Trigonal SnPb4CGe4 from first principles

SnPb4CGe4 was derived from SnSi4CGe4 (R3m; itself made from SiGe by substitution) by replacing Si by Pb.

Method
r2SCAN: meta-GGA DFT (VASP), gave the structure
PBEsol: plane-wave DFT (VASP), relaxed for itself
PET-OMAD-S: machine-learned potential, relaxed for itself
MS2: meta-GGA DFT (VASP), relaxed for itself

Computing times, on virtual CPUs of a shared Intel Xeon server
Method | k-points | One run
r2SCAN (VASP) | 8×8×8 | 3.1 min on 12 CPUs
PBEsol (VASP) | 8×8×8 | 1.7 min on 12 CPUs
MS2 (VASP) | 8×8×8 | 4 min on 8 CPUs
PET-OMAD-S | n/a | under 1 s on 1 CPU
One run is the wall time to compute the 10-atom cell from scratch, at fixed geometry with those k-points, plus any analysis of its bands, orbitals and charges, which differs between methods.

The formation energy's elemental references include diamond-cubic C. The density of states is a broadened average over interpolated bands, and can be 20% or more from the value at the Fermi level itself.

Structure
The crystal is trigonal, R3m (No. 160, hexagonal axes), with a = 4.312 Å, c = 53.415 Å. Its sites are C 3a (0, 0, 0.0489); Pb 3a (0, 0, 0.0060), 3a (0, 0, 0.2014), 3a (0, 0, 0.7977), 3a (0, 0, 0.3933); Ge 3a (0, 0, 0.6527), 3a (0, 0, 0.2527), 3a (0, 0, 0.8489), 3a (0, 0, 0.4452); Sn 3a (0, 0, 0.6032).

Properties
Method | Formation energy (eV/atom) | Volume per atom (Å³) | Bulk modulus (GPa) | Density of states at E_F (states/eV per atom)
r2SCAN | 0.509 | 28.68 | n/a | 0.19
PBEsol | 0.562 | 28.32 | n/a | 0.21
PET-OMAD-S | 0.557 | 28.28 | 47 | n/a
MS2 | 0.583 | 28.45 | n/a | 0.20

It has no band gap in r2SCAN, and the states at the Fermi level are mainly Ge p and Pb p.

Stability
At 0 K, PET-OMAD-S finds no imaginary vibration in a supercell of 40 atoms. In r2SCAN it is unstable against its elements.